Relaxed structures: MgCdHg2S4

In MgCdHg2S4, every S atom was replaced by Se or Te. Each began in the structure of MgCdHg2S4, and the atoms and the lattice relaxed within its symmetry.

MgCdHg2S4 (Pm), relaxed in HSE06 (our DFT code):
{"group": "Pm", "cell": {"a": 6.742, "b": 4.151, "c": 7.145, "beta": 90.05}, "sites": [["Cd", "1a", 0.9986, 0, 0.8346], ["Hg", "1b", 0.4999, 0.5, 0.6667], ["Hg", "1b", 0.9948, 0.5, 0.3286], ["Mg", "1a", 0.5, 0, 0.1696], ["S", "1a", 0.1351, 0, 0.1661], ["S", "1a", 0.6207, 0, 0.8443], ["S", "1b", 0.1191, 0.5, 0.6664], ["S", "1b", 0.6146, 0.5, 0.3237]]}

MgCdHg2S4 (Pm), relaxed in LDA (Quantum ESPRESSO):
{"group": "Pm", "cell": {"a": 6.636, "b": 4.086, "c": 7.005, "beta": 90.07}, "sites": [["Cd", "1a", 0.9986, 0, 0.8337], ["Hg", "1b", 0.4991, 0.5, 0.6681], ["Hg", "1b", 0.9938, 0.5, 0.3273], ["Mg", "1a", 0.5004, 0, 0.1705], ["S", "1a", 0.1347, 0, 0.1654], ["S", "1a", 0.6225, 0, 0.8436], ["S", "1b", 0.1189, 0.5, 0.6666], ["S", "1b", 0.6148, 0.5, 0.3248]]}

MgCdHg2S4 (Pm), relaxed in PBEsol+D3(BJ) (SIESTA):
{"group": "Pm", "cell": {"a": 6.592, "b": 4.138, "c": 6.936, "beta": 90.33}, "sites": [["Cd", "1a", 0.0011, 0, 0.83], ["Hg", "1b", 0.4994, 0.5, 0.6747], ["Hg", "1b", 0.9947, 0.5, 0.32], ["Mg", "1a", 0.5016, 0, 0.1735], ["S", "1a", 0.1328, 0, 0.1671], ["S", "1a", 0.6224, 0, 0.8422], ["S", "1b", 0.1171, 0.5, 0.6663], ["S", "1b", 0.6136, 0.5, 0.3261]]}

MgCdHg2Se4 (Pm), relaxed in PBEsol (our DFT code):
{"group": "Pm", "cell": {"a": 7.012, "b": 4.311, "c": 7.406, "beta": 90.03}, "sites": [["Cd", "1a", 0.9983, 0, 0.8336], ["Hg", "1b", 0.4988, 0.5, 0.6677], ["Hg", "1b", 0.9949, 0.5, 0.3292], ["Mg", "1a", 0.5001, 0, 0.1698], ["Se", "1a", 0.1318, 0, 0.1654], ["Se", "1a", 0.6227, 0, 0.8411], ["Se", "1b", 0.1197, 0.5, 0.6669], ["Se", "1b", 0.6165, 0.5, 0.3264]]}

MgCdHg2Se4 (Pm), relaxed in r2SCAN (our DFT code):
{"group": "Pm", "cell": {"a": 7.062, "b": 4.335, "c": 7.458, "beta": 90.05}, "sites": [["Cd", "1a", 0.9984, 0, 0.8343], ["Hg", "1b", 0.499, 0.5, 0.6671], ["Hg", "1b", 0.994, 0.5, 0.3288], ["Mg", "1a", 0.5, 0, 0.1697], ["Se", "1a", 0.1343, 0, 0.1656], ["Se", "1a", 0.6224, 0, 0.8431], ["Se", "1b", 0.1194, 0.5, 0.6667], ["Se", "1b", 0.6152, 0.5, 0.3245]]}

MgCdHg2Se4 (Pm), relaxed in LDA (Quantum ESPRESSO):
{"group": "Pm", "cell": {"a": 6.943, "b": 4.266, "c": 7.32, "beta": 90.04}, "sites": [["Cd", "1a", 0.9983, 0, 0.8335], ["Hg", "1b", 0.4987, 0.5, 0.6678], ["Hg", "1b", 0.9945, 0.5, 0.3288], ["Mg", "1a", 0.5001, 0, 0.17], ["Se", "1a", 0.1324, 0, 0.1654], ["Se", "1a", 0.623, 0, 0.8414], ["Se", "1b", 0.1197, 0.5, 0.667], ["Se", "1b", 0.6162, 0.5, 0.326]]}

MgCdHg2Se4 (Pm), relaxed in r2SCAN+D3(BJ)-ATM (our DFT code):
{"group": "Pm", "cell": {"a": 7.035, "b": 4.317, "c": 7.422, "beta": 90.07}, "sites": [["Cd", "1a", 0.9985, 0, 0.8343], ["Hg", "1b", 0.4989, 0.5, 0.6673], ["Hg", "1b", 0.9935, 0.5, 0.3284], ["Mg", "1a", 0.5001, 0, 0.1699], ["Se", "1a", 0.1348, 0, 0.1657], ["Se", "1a", 0.6226, 0, 0.8434], ["Se", "1b", 0.1194, 0.5, 0.6666], ["Se", "1b", 0.615, 0.5, 0.3244]]}

MgCdHg2Te4 (Pm), relaxed in HSE06 (our DFT code):
{"group": "Pm", "cell": {"a": 7.572, "b": 4.632, "c": 7.977, "beta": 90.02}, "sites": [["Cd", "1a", 0.9972, 0, 0.8338], ["Hg", "1b", 0.4977, 0.5, 0.666], ["Hg", "1b", 0.9961, 0.5, 0.3321], ["Mg", "1a", 0.4991, 0, 0.1684], ["Te", "1a", 0.1281, 0, 0.1672], ["Te", "1a", 0.6219, 0, 0.8366], ["Te", "1b", 0.1221, 0.5, 0.6667], ["Te", "1b", 0.6206, 0.5, 0.3291]]}

MgCdHg2Te4 (Pm), relaxed in PBEsol (our DFT code):
{"group": "Pm", "cell": {"a": 7.515, "b": 4.599, "c": 7.904, "beta": 90.03}, "sites": [["Cd", "1a", 0.9972, 0, 0.8333], ["Hg", "1b", 0.4974, 0.5, 0.6666], ["Hg", "1b", 0.9963, 0.5, 0.3323], ["Mg", "1a", 0.499, 0, 0.1684], ["Te", "1a", 0.1268, 0, 0.1666], ["Te", "1a", 0.6231, 0, 0.8354], ["Te", "1b", 0.122, 0.5, 0.6675], ["Te", "1b", 0.621, 0.5, 0.3299]]}

MgCdHg2Te4 (Pm), relaxed in r2SCAN (our DFT code):
{"group": "Pm", "cell": {"a": 7.581, "b": 4.636, "c": 7.974, "beta": 90.03}, "sites": [["Cd", "1a", 0.9972, 0, 0.834], ["Hg", "1b", 0.4974, 0.5, 0.666], ["Hg", "1b", 0.9956, 0.5, 0.332], ["Mg", "1a", 0.4992, 0, 0.1684], ["Te", "1a", 0.129, 0, 0.1669], ["Te", "1a", 0.6227, 0, 0.8369], ["Te", "1b", 0.1216, 0.5, 0.6674], ["Te", "1b", 0.62, 0.5, 0.3282]]}

MgCdHg2Te4 (Pm), relaxed in LDA (Quantum ESPRESSO):
{"group": "Pm", "cell": {"a": 7.448, "b": 4.556, "c": 7.821, "beta": 90.04}, "sites": [["Cd", "1a", 0.9972, 0, 0.8335], ["Hg", "1b", 0.4973, 0.5, 0.6666], ["Hg", "1b", 0.996, 0.5, 0.3321], ["Mg", "1a", 0.4989, 0, 0.1683], ["Te", "1a", 0.1277, 0, 0.1664], ["Te", "1a", 0.6236, 0, 0.836], ["Te", "1b", 0.1216, 0.5, 0.668], ["Te", "1b", 0.6205, 0.5, 0.329]]}

MgCdHg2Te4 (Pm), relaxed in r2SCAN+D3(BJ)-ATM (our DFT code):
{"group": "Pm", "cell": {"a": 7.548, "b": 4.613, "c": 7.93, "beta": 90.03}, "sites": [["Cd", "1a", 0.9972, 0, 0.834], ["Hg", "1b", 0.4972, 0.5, 0.6662], ["Hg", "1b", 0.9953, 0.5, 0.3317], ["Mg", "1a", 0.4993, 0, 0.1685], ["Te", "1a", 0.1295, 0, 0.167], ["Te", "1a", 0.6228, 0, 0.8371], ["Te", "1b", 0.1216, 0.5, 0.6673], ["Te", "1b", 0.6199, 0.5, 0.3281]]}

MgCdHg2Te4 (Pm), relaxed in PBEsol+D3(BJ) (SIESTA):
{"group": "Pm", "cell": {"a": 7.341, "b": 4.546, "c": 7.803, "beta": 90.04}, "sites": [["Cd", "1a", 0.0024, 0, 0.8389], ["Hg", "1b", 0.0004, 0.5, 0.3371], ["Hg", "1b", 0.5, 0.5, 0.6617], ["Mg", "1a", 0.5012, 0, 0.163], ["Te", "1a", 0.3798, 0, 0.8299], ["Te", "1a", 0.8757, 0, 0.1719], ["Te", "1b", 0.3791, 0.5, 0.3252], ["Te", "1b", 0.8786, 0.5, 0.6722]]}

MgCdHg2Se4 (Pm), held on the lattice of MgCdHg2S4, relaxed in HSE06 (our DFT code):
{"group": "Pm", "cell": {"a": 6.742, "b": 4.151, "c": 7.145, "beta": 90.05}, "sites": [["Cd", "1a", 0.0043, 0, 0.7905], ["Hg", "1b", 0.4823, 0.5, 0.7301], ["Hg", "1b", 0.973, 0.5, 0.2652], ["Mg", "1a", 0.5049, 0, 0.2119], ["Se", "1a", 0.1454, 0, 0.1294], ["Se", "1a", 0.636, 0, 0.8838], ["Se", "1b", 0.1233, 0.5, 0.6176], ["Se", "1b", 0.6137, 0.5, 0.3716]]}

MgCdHg2Se4 (Pm), held on the lattice of MgCdHg2S4, relaxed in PBEsol (our DFT code):
{"group": "Pm", "cell": {"a": 6.695, "b": 4.125, "c": 7.082, "beta": 90.05}, "sites": [["Cd", "1a", 0.9989, 0, 0.7635], ["Hg", "1b", 0.4672, 0.5, 0.764], ["Hg", "1b", 0.9611, 0.5, 0.2332], ["Mg", "1a", 0.5024, 0, 0.2368], ["Se", "1a", 0.1507, 0, 0.1079], ["Se", "1a", 0.6442, 0, 0.9026], ["Se", "1b", 0.1333, 0.5, 0.5941], ["Se", "1b", 0.625, 0.5, 0.3979]]}

MgCdHg2Se4 (Pm), held on the lattice of MgCdHg2S4, relaxed in r2SCAN (our DFT code):
{"group": "Pm", "cell": {"a": 6.748, "b": 4.151, "c": 7.14, "beta": 90.08}, "sites": [["Cd", "1a", 0.0032, 0, 0.7754], ["Hg", "1b", 0.4701, 0.5, 0.754], ["Hg", "1b", 0.9628, 0.5, 0.2419], ["Mg", "1a", 0.5056, 0, 0.2258], ["Se", "1a", 0.151, 0, 0.118], ["Se", "1a", 0.6425, 0, 0.8955], ["Se", "1b", 0.1285, 0.5, 0.6029], ["Se", "1b", 0.6192, 0.5, 0.3865]]}

MgCdHg2Se4 (Pm), held on the lattice of MgCdHg2S4, relaxed in LDA (Quantum ESPRESSO):
{"group": "Pm", "cell": {"a": 6.636, "b": 4.086, "c": 7.005, "beta": 90.06}, "sites": [["Cd", "1a", 0.9967, 0, 0.7593], ["Hg", "1b", 0.465, 0.5, 0.7685], ["Hg", "1b", 0.9597, 0.5, 0.2285], ["Mg", "1a", 0.5016, 0, 0.2412], ["Se", "1a", 0.1528, 0, 0.1042], ["Se", "1a", 0.6455, 0, 0.9064], ["Se", "1b", 0.1347, 0.5, 0.5903], ["Se", "1b", 0.627, 0.5, 0.4017]]}

MgCdHg2Se4 (Pm), held on the lattice of MgCdHg2S4, relaxed in r2SCAN+D3(BJ)-ATM (our DFT code):
{"group": "Pm", "cell": {"a": 6.723, "b": 4.133, "c": 7.108, "beta": 90.1}, "sites": [["Cd", "1a", 0.0004, 0, 0.7688], ["Hg", "1b", 0.4673, 0.5, 0.7607], ["Hg", "1b", 0.9609, 0.5, 0.2355], ["Mg", "1a", 0.5043, 0, 0.2318], ["Se", "1a", 0.1525, 0, 0.1131], ["Se", "1a", 0.6439, 0, 0.9003], ["Se", "1b", 0.1314, 0.5, 0.5979], ["Se", "1b", 0.6222, 0.5, 0.3918]]}
